Computed properties of TaW4Nb (Cmm2)

This crystal was built from TaW4Mo (Cmm2; itself made from W by substitution) by replacing Mo by Nb.

r2SCAN: meta-GGA DFT (our DFT code), gave the structure
PBEsol: plane-wave DFT (our DFT code), relaxed for itself

Computing times, on virtual CPUs of a shared AMD EPYC server
Method | k-points | One run
r2SCAN (our DFT code) | 14×14×3 | 67 s on 1 CPU
PBEsol (our DFT code) | 14×14×3 | 55 s on 1 CPU
SCAN (GPAW) | 14×14×3 | not given
HSE06 (our DFT code) | 11×11×3 | 91 s on 4 CPUs
PBEsol+DMFT (w2dynamics) | 14×14×2 | not given
One run is the wall time to compute the 6-atom cell from scratch, at fixed geometry with those k-points, plus any analysis of its bands, orbitals and charges, which differs between methods. DMFT's k-points and times are for primitive cells, which can have fewer atoms, and one run covers its bands and all the iterations of its loop.

The plasma energy is the unscreened one, from the bands' slopes on the Fermi surface, which was sampled on a fine grid of its own, and not on the k-mesh. It is not the plasmon's energy, which is shifted by transitions between bands. Among metals that have been measured, Drude fits to optical data mostly come within 10% of such values for simple and noble metals. They are up to about 40% lower for transition metals and their compounds, and lower still for strongly correlated ones. The mean over directions is a root mean square. Spin-orbit coupling can matter with Ta and W: in tests on metals with 5d elements, it lowered the plasma energy by 5% typically and 17% at most. The resistivity is only the part that phonons cause in a perfect, ordered crystal, by the Boltzmann equation with harmonic phonons and no thermal expansion. In tests, half of 74 compounds measured 1.1 to 2 times r2SCAN's value, or 1.2 to 2.1 times PBEsol's, in part from their defects. A quarter measured more, carbides often several times as much, and a few about a third less than was computed. Spin-orbit coupling is left out, and can matter with Ta or W: in tests with Ta, W, Re, Ir and Pt, leaving it out put the resistivity 4 to 36% low. The mean over directions is the inverse of the mean conductivity, and is near a polycrystal's value.

The crystal is orthorhombic, Cmm2 (No. 35), with a = 3.192 Å, b = 4.546 Å, c = 13.658 Å. Its sites are Nb 2a (0, 0, 0.6719); Ta 2b (0, 1/2, 0.4939); W 2a (0, 0, 0.0024), 2b (0, 1/2, 0.8409), 2a (0, 0, 0.3262), 2b (0, 1/2, 0.1645).

At 0 K, r2SCAN finds no imaginary vibration in a supercell of 300 atoms.

Formation energy (eV/atom): r2SCAN gives −0.031, PBEsol gives −0.037
Volume per atom (Å³): r2SCAN gives 16.51, PBEsol gives 16.24
Resistivity from phonons at 300 K (mean over directions), in μΩ cm: r2SCAN gives 8.64, PBEsol gives 7.15
Drude plasma energy (mean over directions), in eV: r2SCAN gives 6.22, PBEsol gives 6.40

It has no band gap in r2SCAN. It has none in HSE06 either. VdW-DF2 in the program VASP disagrees on the volume per atom, giving 17.72 Å³. Dynamical mean-field theory (PBEsol+DMFT in w2dynamics; U = 3 eV and J = 0.48 eV on Nb d) describes the paramagnet at 600 K. Such results depend on U and J. The paramagnet is a Fermi liquid. It has a mass enhancement of 1.0 and no large unscreened d moment.